Relaxed structures: Zr2Pt2AlBi

In Zr2Pt2AlBi, one Pt atom in 8 was replaced by Co, Ag or Au. All runs used one cell of 24 atoms, in which the atoms and the lattice relaxed.

Zr2Pt2AlBi (Fdd2), relaxed in r2SCAN:
{"group": "Fdd2", "cell": {"a": 9.0, "b": 9.006, "c": 12.702}, "sites": [["Al", "8a", 0, 0, 0.25], ["Bi", "8a", 0, 0, 0.75], ["Pt", "16b", 0.0106, 0.2394, 0.375], ["Zr", "8a", 0, 0, 0.0046], ["Zr", "8a", 0, 0, 0.4955]]}

Zr2Pt2AlBi (Fdd2), relaxed in PBEsol:
{"group": "Fdd2", "cell": {"a": 8.944, "b": 8.95, "c": 12.615}, "sites": [["Al", "8a", 0, 0, 0.25], ["Bi", "8a", 0, 0, 0.75], ["Pt", "16b", 0.0103, 0.2396, 0.375], ["Zr", "8a", 0, 0, 0.004], ["Zr", "8a", 0, 0, 0.496]]}

Zr2Pt2AlBi (Fdd2), relaxed in r2SCAN+rVV10:
{"group": "Fdd2", "cell": {"a": 8.972, "b": 8.978, "c": 12.661}, "sites": [["Al", "8a", 0, 0, 0.25], ["Bi", "8a", 0, 0, 0.75], ["Pt", "16b", 0.0103, 0.2396, 0.375], ["Zr", "8a", 0, 0, 0.0043], ["Zr", "8a", 0, 0, 0.4957]]}

Co substituting for Pt in Zr2Pt2AlBi (Fdd2), 1 in 8, relaxed in r2SCAN:
24
Lattice="-3.2055 3.1648 -6.3403 3.1308 -3.1711 -6.306 -6.3305 -6.3301 -0.0406" pbc="T T T"
Bi -3.249 -3.196 -12.636
Zr -6.353 -6.277 -9.555
Bi -3.277 -6.299 -9.468
Al -6.357 -3.218 -9.499
Al -0.069 -3.161 -9.49
Bi -3.212 -0.023 -9.5
Zr -3.309 -3.227 -9.36
Co -4.794 -4.648 -7.934
Pt -1.632 -1.728 -7.896
Zr -6.274 -3.216 -6.495
Bi -6.318 -6.291 -6.433
Al -9.522 -3.162 -6.383
Al -3.236 -3.208 -6.363
Zr -0.04 -3.157 -6.362
Zr -3.227 -6.267 -6.338
Zr -3.198 0.001 -6.292
Pt -4.64 -7.898 -4.788
Pt -4.642 -1.593 -4.756
Pt -1.736 1.583 -4.764
Pt -1.755 -4.745 -4.743
Zr -6.347 -6.314 -3.177
Zr -3.198 -3.156 -3.216
Pt -4.751 -4.886 -1.629
Pt -1.59 -1.445 -1.588

Co substituting for Pt in Zr2Pt2AlBi (Fdd2), 1 in 8, relaxed in PBEsol:
24
Lattice="-3.1815 3.1442 -6.2996 3.1052 -3.1453 -6.262 -6.2923 -6.2952 -0.0388" pbc="T T T"
Bi -3.229 -3.172 -12.555
Zr -6.319 -6.241 -9.477
Bi -3.262 -6.256 -9.403
Al -6.31 -3.203 -9.432
Al -0.073 -3.138 -9.426
Bi -3.192 -0.021 -9.439
Zr -3.287 -3.202 -9.311
Co -4.767 -4.625 -7.881
Pt -1.625 -1.711 -7.842
Bi -6.279 -6.252 -6.39
Zr -6.24 -3.197 -6.436
Zr -3.208 -6.23 -6.302
Al -3.222 -3.192 -6.323
Al -9.458 -3.149 -6.342
Zr -0.045 -3.132 -6.307
Zr -3.178 0.003 -6.259
Pt -4.618 -7.849 -4.754
Pt -1.745 -4.716 -4.709
Pt -4.616 -1.584 -4.724
Pt -1.719 1.574 -4.732
Zr -6.31 -6.277 -3.163
Zr -3.179 -3.138 -3.182
Pt -4.725 -4.855 -1.617
Pt -1.581 -1.438 -1.577

Co substituting for Pt in Zr2Pt2AlBi (Fdd2), 1 in 8, relaxed in r2SCAN+rVV10:
24
Lattice="-3.1969 3.1543 -6.3205 3.1198 -3.1625 -6.286 -6.309 -6.3092 -0.0427" pbc="T T T"
Bi -3.241 -3.188 -12.596
Zr -6.333 -6.258 -9.523
Al -6.338 -3.21 -9.47
Al -0.071 -3.152 -9.461
Bi -3.203 -0.025 -9.471
Bi -3.268 -6.281 -9.44
Zr -3.298 -3.217 -9.335
Co -4.78 -4.639 -7.911
Pt -1.628 -1.72 -7.872
Zr -6.254 -3.206 -6.472
Bi -6.298 -6.272 -6.415
Al -9.493 -3.153 -6.364
Zr -3.217 -6.247 -6.323
Al -3.226 -3.198 -6.343
Zr -0.041 -3.148 -6.34
Zr -3.189 0.001 -6.277
Pt -4.627 -7.874 -4.776
Pt -1.728 1.579 -4.751
Pt -1.747 -4.73 -4.728
Pt -4.632 -1.587 -4.742
Zr -6.326 -6.294 -3.174
Zr -3.188 -3.144 -3.203
Pt -4.735 -4.868 -1.626
Pt -1.585 -1.443 -1.584

Ag substituting for Pt in Zr2Pt2AlBi (Fdd2), 1 in 8, relaxed in r2SCAN:
24
Lattice="-3.1917 3.1898 -6.3674 3.1903 -3.1885 -6.3661 -6.3857 -6.382 0" pbc="T T T"
Zr -0.024 -0.038 -9.627
Bi -3.202 -6.374 -9.534
Zr -3.142 -3.163 -9.531
Ag -4.788 -4.654 -7.959
Pt -1.596 -1.738 -7.965
Bi -6.374 -6.378 -6.377
Zr -6.432 -3.165 -6.393
Zr 0.001 -3.187 -6.418
Zr -3.169 -6.418 -6.29
Al -3.163 -3.167 -6.34
Zr -3.187 0 -6.311
Pt -4.651 -7.989 -4.768
Pt -1.733 -4.788 -4.771
Pt -4.644 -1.593 -4.78
Pt -1.74 1.59 -4.778
Al -3.224 -6.354 -3.198
Zr -3.202 -3.19 -3.238
Bi -0.018 -3.182 -3.176
Al -3.181 -0.017 -3.18
Zr -0.008 0.002 -3.131
Pt -4.795 -4.931 -1.585
Pt -1.599 -1.449 -1.594
Bi -3.178 -3.181 -0.011
Al -0.014 -0.015 -0.01

Ag substituting for Pt in Zr2Pt2AlBi (Fdd2), 1 in 8, relaxed in PBEsol:
24
Lattice="-3.1699 3.1693 -6.3219 3.1703 -3.1678 -6.3214 -6.3446 -6.3414 0.0009" pbc="T T T"
Bi -3.181 -6.333 -9.468
Zr -3.123 -3.144 -9.47
Zr -0.022 -0.035 -9.549
Ag -4.756 -4.625 -7.902
Pt -1.586 -1.723 -7.907
Zr 0.002 -3.167 -6.366
Zr -3.149 -6.376 -6.254
Bi -6.333 -6.337 -6.33
Zr -6.388 -3.146 -6.34
Al -3.144 -3.149 -6.296
Zr -3.166 0 -6.273
Pt -4.624 -7.936 -4.734
Pt -1.718 -4.758 -4.738
Pt -4.618 -1.585 -4.746
Pt -1.724 1.58 -4.742
Al -3.201 -6.315 -3.176
Zr -3.18 -3.17 -3.208
Bi -0.016 -3.162 -3.154
Al -3.161 -0.016 -3.157
Zr -0.007 0.002 -3.115
Pt -4.764 -4.896 -1.575
Pt -1.588 -1.444 -1.582
Bi -3.159 -3.162 -0.01
Al -0.013 -0.014 -0.009

Ag substituting for Pt in Zr2Pt2AlBi (Fdd2), 1 in 8, relaxed in r2SCAN+rVV10:
24
Lattice="-3.181 3.1794 -6.3464 3.1802 -3.1781 -6.3453 -6.3649 -6.3612 0.0003" pbc="T T T"
Zr -0.023 -0.036 -9.591
Bi -3.191 -6.353 -9.503
Zr -3.134 -3.154 -9.501
Ag -4.772 -4.641 -7.933
Pt -1.591 -1.728 -7.938
Bi -6.353 -6.357 -6.355
Zr -6.408 -3.156 -6.37
Zr 0.002 -3.177 -6.394
Zr -3.16 -6.396 -6.274
Al -3.154 -3.158 -6.319
Zr -3.177 0 -6.294
Pt -4.639 -7.962 -4.752
Pt -1.723 -4.773 -4.756
Pt -4.632 -1.588 -4.765
Pt -1.731 1.585 -4.762
Al -3.213 -6.334 -3.188
Zr -3.191 -3.18 -3.224
Bi -0.017 -3.172 -3.165
Al -3.171 -0.016 -3.17
Zr -0.007 0.002 -3.124
Pt -4.779 -4.911 -1.58
Pt -1.594 -1.448 -1.589
Bi -3.168 -3.171 -0.011
Al -0.014 -0.014 -0.01

Au substituting for Pt in Zr2Pt2AlBi (Fdd2), 1 in 8, relaxed in r2SCAN:
24
Lattice="-3.1885 3.1911 -6.3654 3.1927 -3.1891 -6.3665 -6.3861 -6.3851 0.0031" pbc="T T T"
Zr -0.014 -0.027 -9.616
Zr -3.141 -3.167 -9.53
Au -4.783 -4.625 -7.955
Pt -1.594 -1.741 -7.963
Zr -6.43 -3.169 -6.391
Zr 0.003 -3.193 -6.42
Bi 0 -0.009 -6.359
Zr -3.174 -6.414 -6.295
Al -3.157 -3.168 -6.337
Zr -3.188 0.001 -6.309
Pt -4.644 -7.989 -4.765
Pt -1.736 -4.793 -4.771
Pt -4.643 -1.596 -4.78
Pt -1.74 1.591 -4.773
Al -3.224 -6.357 -3.203
Bi -6.379 -3.201 -3.179
Zr -3.195 -3.189 -3.237
Bi -0.012 -3.185 -3.179
Al -3.18 -0.015 -3.179
Zr -0.006 -0.004 -3.124
Pt -4.794 -4.934 -1.586
Pt -1.597 -1.451 -1.59
Bi -3.183 -3.184 -0.009
Al -0.013 -0.013 -0.005

Au substituting for Pt in Zr2Pt2AlBi (Fdd2), 1 in 8, relaxed in PBEsol:
24
Lattice="-3.1676 3.1707 -6.3212 3.1729 -3.1687 -6.3229 -6.3457 -6.3447 0.0036" pbc="T T T"
Zr -3.123 -3.148 -9.471
Zr -0.012 -0.026 -9.542
Au -4.752 -4.599 -7.9
Pt -1.584 -1.726 -7.908
Zr 0.004 -3.173 -6.368
Zr -3.153 -6.373 -6.259
Zr -6.387 -3.149 -6.34
Al -3.137 -3.148 -6.293
Zr -3.168 0.001 -6.272
Bi 0 -0.009 -6.315
Pt -4.618 -7.938 -4.732
Pt -1.72 -4.763 -4.739
Pt -4.617 -1.587 -4.747
Pt -1.725 1.581 -4.739
Al -3.203 -6.317 -3.181
Bi -6.338 -3.18 -3.158
Zr -3.174 -3.17 -3.207
Bi -0.011 -3.164 -3.157
Al -3.16 -0.015 -3.157
Zr -0.005 -0.004 -3.109
Pt -4.763 -4.899 -1.575
Pt -1.586 -1.447 -1.579
Bi -3.164 -3.164 -0.008
Al -0.012 -0.012 -0.004

Au substituting for Pt in Zr2Pt2AlBi (Fdd2), 1 in 8, relaxed in r2SCAN+rVV10:
24
Lattice="-3.1779 3.1806 -6.3447 3.1825 -3.1787 -6.346 -6.3655 -6.3643 0.0032" pbc="T T T"
Zr -0.013 -0.026 -9.581
Zr -3.133 -3.158 -9.501
Au -4.768 -4.614 -7.929
Pt -1.589 -1.731 -7.937
Zr -6.407 -3.159 -6.368
Zr 0.003 -3.183 -6.396
Zr -3.164 -6.392 -6.278
Al -3.148 -3.159 -6.317
Zr -3.178 0.001 -6.292
Bi 0 -0.009 -6.339
Pt -1.726 -4.778 -4.756
Pt -4.632 -1.592 -4.765
Pt -1.73 1.586 -4.757
Pt -4.632 -7.963 -4.75
Al -3.213 -6.337 -3.192
Bi -6.358 -3.191 -3.169
Zr -3.185 -3.179 -3.223
Bi -0.012 -3.174 -3.169
Al -3.169 -0.015 -3.169
Zr -0.006 -0.004 -3.117
Pt -4.778 -4.914 -1.581
Pt -1.592 -1.451 -1.585
Bi -3.173 -3.174 -0.009
Al -0.013 -0.012 -0.005
